Crystal record: MoFeGe (P-62m)

MoFeGe was derived from CrFeGe (P-62m; itself made from CrCoAs by substitution) by replacing Cr by Mo.

The geometry is from PBEsol (420 eV cutoff) under symmetry constraints. Single-point runs followed with r2SCAN. Values from the machine-learned potential PET-OMat-S follow a separate relaxation.

Computing times, on virtual CPUs of a shared Intel Xeon (Granite Rapids) server
Method | k-points | One run
PBEsol | 6×6×10 | 3.6 min on 2 CPUs
r2SCAN | 6×6×10 | 5.1 min on 1 CPU
PET-OMat-S | n/a | under 1 s on 1 CPU
One run is the wall time to compute the 9-atom cell from scratch, at fixed geometry with those k-points, plus any analysis of its bands, orbitals and charges, which differs between methods.

The density of states is a broadened average over interpolated bands, and can be 20% or more from the value at the Fermi level itself. Bulk MoFeGe was computed with parallel spins. At its relaxed geometry under PBEsol, the lower of two antiparallel starts ends about 25 meV per magnetic atom lower, so the moment, gap and stability given are not the ground state's.

The crystal is hexagonal (P-62m). Its primitive cell in POSCAR format:
MoFeGe
1.0
6.1225 0 0
-3.0613 5.3023 0
0 0 3.6946
Mo Fe Ge
3 3 3
Direct
0.5805 0 0
0 0.5805 0
0.4195 0.4195 0
0.241 0 0.5
0 0.241 0.5
0.759 0.759 0.5
0.3333 0.6667 0.5
0.6667 0.3333 0.5
0 0 0

Property | Method and value
Formation energy (eV/atom) | PBEsol gives −0.106, PET-OMat-S gives −0.047
Spin moment per atom (μB) | PBEsol gives 0.63, r2SCAN gives 0.91
Volume per atom (Å³) | PBEsol gives 13.33, PET-OMat-S gives 13.68
Bulk modulus (GPa) | PET-OMat-S gives 163
Density of states at E_F (states/eV per atom) | PBEsol gives 0.96, r2SCAN gives 0.65

It has no band gap in PBEsol, and the states at the Fermi level are mainly Fe d and Mo d.

At 0 K, PET-OMat-S finds a vibration that is very soft or unstable.